Tetragonal Y4O3 from first principles

Y4O3 was modelled from Y4N3 (I4/mmm) by replacing N by O.

The geometry is from r2SCAN (VASP, 520 eV cutoff) under symmetry constraints. Single-point runs followed with the hybrid HSE06 (VASP). Values from PBEsol (VASP) and the machine-learned potential MACE-MPA-0 follow a separate relaxation.

Computing times, on virtual CPUs of a shared Intel Xeon server
Method | k-points | One run
r2SCAN (VASP) | 9×9×9 | not given
r2SCAN (GPAW) | 9×9×9 | 5.7 min on 8 CPUs
PBEsol (VASP) | 9×9×9 | not given
revTPSS (VASP) | 9×9×9 | not given
OFR2 (VASP) | 9×9×9 | not given
HSE06 (VASP) | 8×8×8 | not given
MACE-MPA-0 | n/a | under 1 s on 1 CPU
One run is the wall time to compute the 7-atom cell from scratch, at fixed geometry with those k-points, plus any analysis of its bands, orbitals and charges, which differs between methods. HSE06 (VASP) takes its exact exchange from every second k-point along each axis.

HSE06 tends to make a metal's bands too wide and its moments too large, so a GGA is often nearer to measurement. The density of states is a broadened average over interpolated bands, and can be 20% or more from the value at the Fermi level itself.

Tetragonal, I4/mmm (No. 139), with a = 4.770 Å, c = 10.083 Å
O 2a (0, 0, 0), 4d (0, 1/2, 1/4)
Y 4c (0, 1/2, 0), 4e (0, 0, 0.2383)

Method | Formation energy (eV/atom) | Volume per atom (Å³) | Bulk modulus (GPa) | Density of states at E_F (states/eV per atom)
r2SCAN | −2.616 | 16.39 | n/a | 0.60
HSE06 | n/a | n/a | n/a | 0.41
PBEsol | −2.548 | 15.85 | n/a | 0.62
MACE-MPA-0 | −2.514 | 16.48 | 114 | n/a

It has no band gap in r2SCAN, and the states at the Fermi level are mainly Y d. It has none in HSE06 either.

At 0 K, MACE-MPA-0 finds no imaginary vibration in a supercell of 56 atoms.